Orthorhombic Mn5CoSiAs3 from first principles

The starting structure is that of Mn3As2 (Cmc21), with the Mn on one of its sites replaced by Co, and the As on one of its sites replaced by Si.

VASP relaxed the atoms and the lattice in PBE, with PBE PAW potentials (Si, Mn_pv, Co, As), a 520 eV cutoff, Gaussian smearing of 0.1 eV and 8×8×2 k-points along the computed cell's own vectors. The spins are collinear and spin–orbit coupling is left out, so no moment has an orbital part. An atom's moment is the part within a sphere round it, so the atoms' moments needn't add up to the cell's. In a test, such moments on V to Ni lay typically 0.2 to 0.4 μB from measured ordered moments. In a test, a search of spin orders like the one below ended with antiparallel spins for three in four known antiferromagnets, and with parallel ones for seven in eight ferromagnets.

Computing times, on virtual CPUs of a shared server
Method | k-points | Work | Runs | Total CPU time
PBE (VASP) | 8×8×2 | 1 cell of 20 atoms, relaxed | 14 | 21 h
A total includes any relaxation, mostly from another method's geometry, and further runs for band edges, spin states, other properties or references, whose cells and meshes can differ.

The PBE formation energy is against the pure elements, each relaxed by the same method, and has no fitted corrections. In a test on known compounds, such values lay typically 0.05 eV per atom from measured enthalpies, and over 0.18 in one case of ten. It doesn't show whether the crystal is stable against other compounds.

Net spin moment of the 20-atom cell: PBE gives 22.27 μB
Formation energy: PBE gives −0.162 eV/atom
Volume: PBE gives 13.42 Å³ per atom

In PBE the state given has parallel spins, and no gap or one of under 0.1 eV. Its spins started with sizes of 4 μB on Mn and 2.5 μB on Co. The crystal was first relaxed from a start with parallel spins, and two other patterns of signs were then tried at that geometry. The first state is the one given. The nearest other had antiparallel spins that cancel, and lay within 1 meV per atom of Mn of it, above or below. So small a difference leaves the true order open. The relaxation kept the symmetry of the atoms and their starting spins. Any distortions of under 0.02 Å were then averaged out.

The crystal is orthorhombic, Cmc21 (No. 36), with a = 3.621 Å, b = 12.294 Å, c = 12.063 Å. These and the sites are of the conventional cell, and the computed one has 20 atoms.

Element | Site | Position | Spin moment in PBE (μB)
Si | 4a | 0, 0.7146, 0.0175 | −0.12
Mn | 4a | 0, 0.1468, 0.9051 | 2.29
Mn | 4a | 0, 0.5364, 0.1235 | 2.29
Mn | 4a | 0, 0.1901, 0.1451 | 2.24
Mn | 4a | 0, 0.6590, 0.4833 | 2.38
Mn | 4a | 0, 0.1486, 0.6699 | 2.03
Co | 4a | 0, 0.0499, 0.3090 | 0.28
As | 4a | 0, 0.4180, 0.2853 | −0.10
As | 4a | 0, 0.6817, 0.2857 | −0.10
As | 4a | 0, 0.0251, 0.5054 | −0.10